Computed properties of MgHfO3 (R-3c)

This crystal was built from SrHfO3 (R-3c) by replacing Sr by Mg.

VASP relaxed the cell in PBEsol, with PBE PAW potentials (O, Mg, Hf_pv), a 520 eV cutoff, Gaussian smearing of 0.02 eV. A copy was also relaxed with the hybrid HSE06 (VASP), the machine-learned potential SevenNet-l3i5 and r2SCAN (VASP).

Computing times, on virtual CPUs of a shared AMD EPYC server
Method | k-points | One run
PBEsol (VASP) | 6×6×6 | 75 s on 1 CPU
r2SCAN (VASP) | 6×6×6 | 2.5 min on 1 CPU
DD-PBE0 (VASP) | 3×3×3 | 7.1 min on 4 CPUs
HSE06 (VASP) | 3×3×3 | 2.6 min on 16 CPUs
SevenNet-l3i5 | n/a | under 1 s on 1 CPU
One run is the wall time to compute the 10-atom cell from scratch, at fixed geometry with those k-points, plus any analysis of its bands, orbitals and charges, which differs between methods. One run of DD-PBE0 (VASP) leaves out the run for its permittivity. Semilocal runs correct the energies, forces and stresses of HSE06 (VASP) for a coarse k-mesh, and a single run's time leaves them out.

A machine-learned potential finds that this structure, once disturbed, distorts and gains at least 50 meV per atom. The HSE06 k-mesh is coarse, which can put its gap about 0.05 eV off.

Trigonal, R-3c (No. 167, hexagonal axes), with a = 5.362 Å, c = 14.063 Å
O 18e (0, 0.6344, 1/4)
Mg 6a (0, 0, 1/4)
Hf 6b (0, 0, 0)

Hf has 6 O at 2.07 Å; Mg has 3 O at 1.96 Å.

At 0 K, PBEsol finds it unstable, with imaginary vibration at the zone centre (down to 198i cm⁻¹).

Property | PBEsol | HSE06 | SevenNet-l3i5 | r2SCAN
Band gap (eV) | 4.11 | 5.89 | n/a | 4.96
Formation energy (eV/atom) | −3.218 | −3.279 | −3.108 | −3.447
Volume per atom (Å³) | 11.67 | 11.68 | 12.03 | 11.70
Bulk modulus (GPa) | 192 | n/a | 175 | 199
Harmonic-mean electron mass (m_e) | 0.406 | 0.417 | n/a | 0.444
Harmonic-mean hole mass (m_e) | 0.69 | 0.70 | n/a | 0.73
Mean electronic permittivity | 4.21 | n/a | n/a | n/a
Shear modulus (GPa) | 92 | n/a | 84 | 98
Debye temperature from elasticity (K) | 526 | n/a | 506 | 544

In PBEsol the gap is direct; the valence edge is mainly O p; the conduction edge is mainly O s and Mg s. AK13 in the program VASP disagrees on the harmonic-mean electron mass, giving 1.115 m_e.